Relaxed structures: BiScO3

In BiScO3, every Sc atom was replaced by Al, Ti or Fe. Each began in the structure of BiScO3, and the atoms and the lattice relaxed within its symmetry.

BiAlO3 (R3m), held on the lattice of BiScO3, relaxed in PBEsol (VASP):
{"group": "R3m", "cell": {"a": 5.815, "c": 7.403}, "sites": [["Al", "3a", 0, 0, 0.9726], ["Bi", "3a", 0, 0, 0.544], ["O", "9b", 0.0065, 0.5032, 0.4035]]}
